Relaxed structures: CdZn5O6

One point defect at a time was put into CdZn5O6: O vacancy (site 6 of 6); Zn vacancy (site 2 of 5). The perfect cell has 24 atoms. Its lattice was held, and the atoms relaxed.

CdZn5O6 (Cm), relaxed in r2SCAN+rVV10:
{"group": "Cm", "cell": {"a": 17.049, "b": 3.25, "c": 5.668, "beta": 109.4}, "sites": [["Cd", "2a", 0.3363, 0, 0.6734], ["O", "2a", 0.1243, 0, 0.1261], ["O", "2a", 0.1255, 0.5, 0.6242], ["O", "2a", 0.2832, 0.5, 0.4264], ["O", "2a", 0.2868, 0, 0.9764], ["O", "2a", 0.4573, 0.5, 0.2891], ["O", "2a", 0.4708, 0, 0.8012], ["Zn", "2a", 0.0024, 0.5, 0.4961], ["Zn", "2a", 0.0032, 0, 0.0079], ["Zn", "2a", 0.1632, 0.5, 0.3278], ["Zn", "2a", 0.1643, 0, 0.8358], ["Zn", "2a", 0.3328, 0.5, 0.1657]]}

A neutral O vacancy (site 6 of 6) in CdZn5O6 (Cm), 24-atom cell, relaxed in r2SCAN:
23
Lattice="0 -6.5246 0 1.897 3.2623 -5.3606 6.6551 -1.6312 5.3661" pbc="T T T"
O 1.891 -3.294 -3.365
O 1.934 0.01 -3.344
Zn 3.786 -3.272 -2.687
Zn 3.839 0.019 -2.635
O 0.737 -4.901 -0.826
O 3.961 -3.271 -0.756
O 0.795 -1.639 -0.751
O 4.052 0.009 -0.69
O 6.655 1.609 -0.661
O 6.655 -1.624 -0.649
Cd 2.764 -4.907 -0.04
Zn 5.752 -3.277 -0.009
Cd 2.829 -1.62 0.013
Zn 8.507 -1.636 0.012
Zn 8.497 1.619 -0.003
Zn 5.796 -0.002 0.21
O 5.703 -3.262 2.002
O 2.881 -4.896 2.14
O 2.931 -1.617 2.174
Zn 7.369 -0.019 2.527
Zn 7.605 -3.267 2.637
Zn 4.757 -4.85 2.739
Zn 4.837 -1.584 2.708

A neutral O vacancy (site 6 of 6) in CdZn5O6 (Cm), 24-atom cell, relaxed in PBEsol:
23
Lattice="0 -6.5161 0 1.894 3.258 -5.3526 6.644 -1.629 5.3579" pbc="T T T"
O 1.884 -3.29 -3.36
O 1.928 0.013 -3.338
Zn 3.775 -3.268 -2.684
Zn 3.831 0.017 -2.633
O 0.737 -4.893 -0.826
O 3.95 -3.267 -0.753
O 0.797 -1.636 -0.749
O 4.042 0.011 -0.688
O 6.643 1.609 -0.66
O 6.644 -1.622 -0.649
Cd 2.757 -4.9 -0.035
Zn 5.74 -3.271 -0.008
Cd 2.823 -1.616 0.015
Zn 8.496 -1.632 0.013
Zn 8.486 1.619 -0.001
Zn 5.788 -0.002 0.203
O 5.693 -3.258 1.999
O 2.879 -4.893 2.137
O 2.925 -1.614 2.17
Zn 7.36 -0.018 2.525
Zn 7.592 -3.261 2.634
Zn 4.759 -4.858 2.727
Zn 4.829 -1.582 2.703

A neutral O vacancy (site 6 of 6) in CdZn5O6 (Cm), 24-atom cell, relaxed in r2SCAN+rVV10:
23
Lattice="0 -6.5006 0 1.8901 3.2503 -5.3432 6.6361 -1.6251 5.3505" pbc="T T T"
O 1.882 -3.286 -3.352
O 1.929 0.015 -3.329
Zn 3.771 -3.262 -2.68
Zn 3.832 0.02 -2.625
O 0.728 -4.883 -0.827
O 3.949 -3.26 -0.753
O 0.791 -1.633 -0.75
O 4.043 0.01 -0.684
O 6.633 1.6 -0.66
O 6.634 -1.616 -0.646
Cd 2.748 -4.889 -0.041
Zn 5.734 -3.266 -0.008
Cd 2.817 -1.614 0.014
Zn 8.48 -1.629 0.018
Zn 8.47 1.613 0.001
Zn 5.778 -0.002 0.218
O 5.686 -3.249 1.997
O 2.877 -4.88 2.133
O 2.929 -1.609 2.169
Zn 7.336 -0.019 2.519
Zn 7.583 -3.254 2.63
Zn 4.752 -4.844 2.726
Zn 4.832 -1.566 2.696

A neutral Zn vacancy (site 2 of 5) in CdZn5O6 (Cm), 24-atom cell, spin-polarized, relaxed in r2SCAN:
23
Lattice="0 -6.5246 0 1.897 3.2623 -5.3606 6.6551 -1.6312 5.3661" pbc="T T T"
O 2.033 -3.438 -3.414
O 2.052 0.18 -3.403
Zn 3.825 -3.287 -2.708
Zn 3.858 0.033 -2.697
O 3.965 -3.266 -0.78
O 3.983 0.007 -0.759
O 0.76 -4.896 -0.727
O 6.638 -4.878 -0.647
O 6.641 -1.65 -0.631
O 0.692 -1.636 -0.605
Cd 2.751 -1.628 -0.088
Cd 2.808 -4.891 0.018
Zn 8.468 -4.882 0.035
Zn 5.734 -3.266 0.048
Zn 8.473 -1.65 0.05
Zn 5.762 -0.001 0.025
O 5.716 -6.518 2.021
O 5.467 -3.272 1.952
O 2.941 -1.613 2.103
O 2.88 -4.903 2.173
Zn 4.794 -4.896 2.748
Zn 4.816 -1.632 2.729
Zn 7.592 -0.002 2.667

A neutral Zn vacancy (site 2 of 5) in CdZn5O6 (Cm), 24-atom cell, spin-polarized, relaxed in PBEsol:
23
Lattice="0 -6.5161 0 1.894 3.258 -5.3526 6.644 -1.629 5.3579" pbc="T T T"
O 2.013 -3.416 -3.403
O 2.039 0.162 -3.389
Zn 3.795 -3.278 -2.71
Zn 3.835 0.031 -2.696
O 3.956 -3.257 -0.781
O 3.976 0.004 -0.753
O 0.763 -4.889 -0.725
O 6.632 -4.872 -0.649
O 0.702 -1.632 -0.615
O 6.637 -1.648 -0.634
Cd 2.739 -1.627 -0.079
Cd 2.806 -4.882 0.02
Zn 8.47 -4.885 0.041
Zn 5.728 -3.261 0.048
Zn 5.758 -0.002 0.025
Zn 8.475 -1.638 0.058
O 5.449 -3.268 1.94
O 5.709 -6.512 2.019
O 2.928 -1.606 2.109
O 2.872 -4.898 2.17
Zn 4.791 -4.885 2.736
Zn 4.81 -1.637 2.719
Zn 7.597 -0.005 2.659

A neutral Zn vacancy (site 2 of 5) in CdZn5O6 (Cm), 24-atom cell, spin-polarized, relaxed in r2SCAN+rVV10:
23
Lattice="0 -6.5006 0 1.8901 3.2503 -5.3432 6.6361 -1.6251 5.3505" pbc="T T T"
O 2.022 -3.415 -3.397
O 2.041 0.166 -3.384
Zn 3.813 -3.274 -2.702
Zn 3.845 0.032 -2.692
O 3.956 -3.253 -0.776
O 3.971 0.007 -0.757
O 0.756 -4.878 -0.723
O 6.614 -4.859 -0.645
O 0.676 -1.63 -0.623
O 6.62 -1.644 -0.625
Cd 2.727 -1.622 -0.103
Cd 2.797 -4.872 0.021
Zn 8.44 -4.865 0.041
Zn 5.743 -0.001 0.028
Zn 5.717 -3.253 0.055
Zn 8.447 -1.645 0.058
O 5.702 -6.494 2.017
O 5.469 -3.259 1.956
O 2.934 -1.607 2.087
O 2.881 -4.884 2.17
Zn 4.789 -4.877 2.744
Zn 4.804 -1.626 2.72
Zn 7.574 -0.003 2.661
